ScU3Re8 (P3m1)

This crystal was derived from URe2 (P63/mmc) by replacing 25% of the U by Sc in an ordered pattern.

PBEsol: plane-wave DFT, gave the structure
MACE-MPA-0: machine-learned potential, relaxed for itself

Computing times, on virtual CPUs of a shared AMD EPYC server
Method | k-points | One run
PBEsol | 7×7×4 | 3.5 min on 2 CPUs
MACE-MPA-0 | n/a | under 1 s on 1 CPU
One run is the wall time to compute the 12-atom cell from scratch, at fixed geometry with those k-points, plus any analysis of its bands, orbitals and charges, which differs between methods.

A machine-learned potential finds that this structure, once disturbed, distorts and gains at least 10 meV per atom. In compounds of U, Np and Pu the orbital moment opposes the spin and is usually the larger, so a spin moment doesn't compare with a measured moment. Several 5f metals to which DFT gives moments, such as δ-Pu and UAl2, really have no magnetic order. Spin-orbit coupling is left out of the properties listed below, though it is strong in a 5f shell. Spin-orbit coupling splits 5f bands by about 1 eV, so the gaps, masses and densities of states of a method without it are rough. PBEsol: Without a Hubbard U, the 5f levels lie too near the Fermi level, and PBEsol's volumes for magnetic 5f compounds are typically 4 to 5% below the measured ones. The density of states is a broadened average over interpolated bands, and can be 20% or more from the value at the Fermi level itself. Bulk ScU3Re8 was computed with parallel spins. At its relaxed geometry under PBEsol, the lower of two antiparallel starts ends within 15 meV per magnetic atom, so the true order is left open.

{"space_group": "P3m1 (No. 156)", "abc_angstrom": [5.373, 5.373, 8.383], "angles": [90, 90, 120], "sites": [["Re", "1a", 0, 0, 0.9988], ["Re", "1a", 0, 0, 0.5027], ["Re", "3d", 0.1722, 0.3445, 0.7553], ["Re", "3d", 0.3414, 0.1707, 0.2465], ["Sc", "1c", 0.6667, 0.3333, 0.9331], ["U", "1b", 0.3333, 0.6667, 0.0891], ["U", "1b", 0.3333, 0.6667, 0.4125], ["U", "1c", 0.6667, 0.3333, 0.5586]]}

Property | Method and value
Formation energy (eV/atom) | PBEsol gives 0.033, MACE-MPA-0 gives −0.048
Spin moment per atom (μB) | PBEsol gives 0.12
Volume per atom (Å³) | PBEsol gives 17.47, MACE-MPA-0 gives 18.03
Density of states within 0.4 eV of E_F (states/eV per atom) | PBEsol gives 1.67

It has no band gap in PBEsol, and the states at the Fermi level are mainly U f and Re d. r2SCAN in a DFT program has no result, as it didn't converge within the allowed steps. The hybrid HSE06 in a DFT program has no result, as its electronic state failed the program's own checks.

At 0 K, MACE-MPA-0 finds it unstable against strain. In PBEsol it is unstable against its elements.